Relaxed structures: Sc2VAsO8

A uniaxial stress strained Sc2VAsO8 along [001]. Positive strain is tensile. The atoms and the rest of the lattice relaxed, so that the only stress is the imposed one.

Sc2VAsO8 (I-4), relaxed in HSE06 (VASP):
{"group": "I-4", "cell": {"a": 4.83, "c": 10.678}, "sites": [["As", "2c", 0, 0.5, 0.25], ["O", "8g", 0.1608, 0.7364, 0.5805], ["O", "8g", 0.1635, 0.2447, 0.1688], ["Sc", "2a", 0, 0, 0], ["Sc", "2d", 0, 0.5, 0.75], ["V", "2b", 0, 0, 0.5]]}

Sc2VAsO8 (I-4), -1% uniaxial strain along [001], relaxed in HSE06 (VASP):
{"group": "I-4", "cell": {"a": 4.841, "c": 10.571}, "sites": [["As", "2c", 0, 0.5, 0.25], ["O", "8g", 0.16, 0.7366, 0.5812], ["O", "8g", 0.1627, 0.245, 0.1681], ["Sc", "2a", 0, 0, 0], ["Sc", "2d", 0, 0.5, 0.75], ["V", "2b", 0, 0, 0.5]]}

Sc2VAsO8 (I-4), -1% uniaxial strain along [001], relaxed in PBEsol (VASP):
{"group": "I-4", "cell": {"a": 4.842, "c": 10.482}, "sites": [["As", "2c", 0, 0.5, 0.25], ["O", "8g", 0.1631, 0.7346, 0.5825], ["O", "8g", 0.1671, 0.2441, 0.1661], ["Sc", "2a", 0, 0, 0], ["Sc", "2d", 0, 0.5, 0.75], ["V", "2b", 0, 0, 0.5]]}

Sc2VAsO8 (I-4), -1% uniaxial strain along [001], relaxed in r2SCAN (VASP):
{"group": "I-4", "cell": {"a": 4.855, "c": 10.559}, "sites": [["As", "2c", 0, 0.5, 0.25], ["O", "8g", 0.1611, 0.7344, 0.5817], ["O", "8g", 0.1643, 0.2462, 0.1674], ["Sc", "2a", 0, 0, 0], ["Sc", "2d", 0, 0.5, 0.75], ["V", "2b", 0, 0, 0.5]]}

Sc2VAsO8 (I-4), +1% uniaxial strain along [001], relaxed in HSE06 (VASP):
{"group": "I-4", "cell": {"a": 4.819, "c": 10.785}, "sites": [["As", "2c", 0, 0.5, 0.25], ["O", "8g", 0.1616, 0.7363, 0.5798], ["O", "8g", 0.1644, 0.2446, 0.1695], ["Sc", "2a", 0, 0, 0], ["Sc", "2d", 0, 0.5, 0.75], ["V", "2b", 0, 0, 0.5]]}

Sc2VAsO8 (I-4), +1% uniaxial strain along [001], relaxed in PBEsol (VASP):
{"group": "I-4", "cell": {"a": 4.82, "c": 10.694}, "sites": [["As", "2c", 0, 0.5, 0.25], ["O", "8g", 0.1641, 0.7343, 0.5812], ["O", "8g", 0.1681, 0.2433, 0.1674], ["Sc", "2a", 0, 0, 0], ["Sc", "2d", 0, 0.5, 0.75], ["V", "2b", 0, 0, 0.5]]}

Sc2VAsO8 (I-4), +1% uniaxial strain along [001], relaxed in r2SCAN (VASP):
{"group": "I-4", "cell": {"a": 4.833, "c": 10.772}, "sites": [["As", "2c", 0, 0.5, 0.25], ["O", "8g", 0.1624, 0.7342, 0.5805], ["O", "8g", 0.1656, 0.2456, 0.1687], ["Sc", "2a", 0, 0, 0], ["Sc", "2d", 0, 0.5, 0.75], ["V", "2b", 0, 0, 0.5]]}

Sc2VAsO8 (I-4), +2% uniaxial strain along [001], relaxed in HSE06 (VASP):
{"group": "I-4", "cell": {"a": 4.809, "c": 10.892}, "sites": [["As", "2c", 0, 0.5, 0.25], ["O", "8g", 0.1625, 0.7363, 0.5791], ["O", "8g", 0.1653, 0.2445, 0.1702], ["Sc", "2a", 0, 0, 0], ["Sc", "2d", 0, 0.5, 0.75], ["V", "2b", 0, 0, 0.5]]}

Sc2VAsO8 (I-4), +2% uniaxial strain along [001], relaxed in PBEsol (VASP):
{"group": "I-4", "cell": {"a": 4.809, "c": 10.8}, "sites": [["As", "2c", 0, 0.5, 0.25], ["O", "8g", 0.1647, 0.7341, 0.5806], ["O", "8g", 0.1686, 0.2431, 0.1681], ["Sc", "2a", 0, 0, 0], ["Sc", "2d", 0, 0.5, 0.75], ["V", "2b", 0, 0, 0.5]]}

Sc2VAsO8 (I-4), +2% uniaxial strain along [001], relaxed in r2SCAN (VASP):
{"group": "I-4", "cell": {"a": 4.823, "c": 10.879}, "sites": [["As", "2c", 0, 0.5, 0.25], ["O", "8g", 0.1631, 0.7341, 0.5798], ["O", "8g", 0.1663, 0.2454, 0.1694], ["Sc", "2a", 0, 0, 0], ["Sc", "2d", 0, 0.5, 0.75], ["V", "2b", 0, 0, 0.5]]}

Sc2VAsO8 (I-4), +2% uniaxial strain along [001], other dimensions held, relaxed in HSE06 (VASP):
{"group": "I-4", "cell": {"a": 4.83, "c": 10.892}, "sites": [["As", "2c", 0, 0.5, 0.25], ["O", "8g", 0.1618, 0.7366, 0.5789], ["O", "8g", 0.1646, 0.2446, 0.1704], ["Sc", "2a", 0, 0, 0], ["Sc", "2d", 0, 0.5, 0.75], ["V", "2b", 0, 0, 0.5]]}

Sc2VAsO8 (I-4), +2% uniaxial strain along [001], other dimensions held, relaxed in PBEsol (VASP):
{"group": "I-4", "cell": {"a": 4.83, "c": 10.8}, "sites": [["As", "2c", 0, 0.5, 0.25], ["O", "8g", 0.1641, 0.7344, 0.5804], ["O", "8g", 0.168, 0.2432, 0.1683], ["Sc", "2a", 0, 0, 0], ["Sc", "2d", 0, 0.5, 0.75], ["V", "2b", 0, 0, 0.5]]}

Sc2VAsO8 (I-4), +2% uniaxial strain along [001], other dimensions held, relaxed in r2SCAN (VASP):
{"group": "I-4", "cell": {"a": 4.844, "c": 10.879}, "sites": [["As", "2c", 0, 0.5, 0.25], ["O", "8g", 0.1624, 0.7343, 0.5797], ["O", "8g", 0.1656, 0.2456, 0.1696], ["Sc", "2a", 0, 0, 0], ["Sc", "2d", 0, 0.5, 0.75], ["V", "2b", 0, 0, 0.5]]}
